LaHf2Al4 (I4/mmm)

This crystal was built from LaNb2Al4 (I4/mmm) by replacing Nb by Hf.

How was it computed?
The geometry is from r2SCAN (our DFT code, 500 eV cutoff) under symmetry constraints. Values from the hybrid HSE06 (our DFT code), PBEsol (our DFT code) and the hybrid HISS+SOC (our DFT code) follow a separate relaxation.

Computing times, on virtual CPUs of a shared AMD EPYC server
Method | k-points | One run
r2SCAN (our DFT code) | 9×9×9 | 76 s on 1 CPU
PBEsol (our DFT code) | 9×9×9 | 43 s on 1 CPU
OFR2 (VASP) | 9×9×9 | not given
TPSS (VASP) | 9×9×9 | not given
HSE06 (our DFT code) | 7×7×7 | 28 s on 6 CPUs
HISS+SOC (our DFT code) | 7×7×7 | 2.2 min on 16 CPUs
One run is the wall time to compute the 7-atom cell from scratch, at fixed geometry with those k-points, plus any analysis of its bands, orbitals and charges, which differs between methods.

HSE06 tends to make a metal's bands too wide and its moments too large, so a GGA is often nearer to measurement. HISS+SOC tends to make a metal's bands too wide and its moments too large, so a GGA is often nearer to measurement. HISS is a doubly range-separated hybrid on PBE, with exact exchange only at middle range. The density of states is a broadened average over interpolated bands, and can be 20% or more from the value at the Fermi level itself.

Where are the atoms?
data_LaHf2Al4
_symmetry_space_group_name_H-M 'I4/mmm'
_symmetry_Int_Tables_number 139
_cell_length_a 7.179
_cell_length_b 7.179
_cell_length_c 5.727
_cell_angle_alpha 90
_cell_angle_beta 90
_cell_angle_gamma 90
loop_
_atom_site_label
_atom_site_fract_x
_atom_site_fract_y
_atom_site_fract_z
Al1 0.3079 0.3079 0
Hf1 0 0.5 0.25
La1 0 0 0

What does the calculation predict?
Property | Method and value
Formation energy (eV/atom) | r2SCAN gives −0.392, HSE06 gives −0.413, PBEsol gives −0.360
Volume per atom (Å³) | r2SCAN gives 21.09, HSE06 gives 21.27, PBEsol gives 20.51, HISS+SOC gives 21.16
Density of states at E_F (states/eV per atom) | r2SCAN gives 0.84, HSE06 gives 0.55, PBEsol gives 0.93, HISS+SOC gives 0.51
Highest phonon at Γ (cm⁻¹) | HSE06 gives 329, PBEsol gives 329

It has no band gap in r2SCAN. It has none in HSE06 or HISS+SOC either.

What is known of its stability?
At 0 K, PBEsol finds an imaginary vibration in a supercell of 56 atoms, which may only come from too few k-points.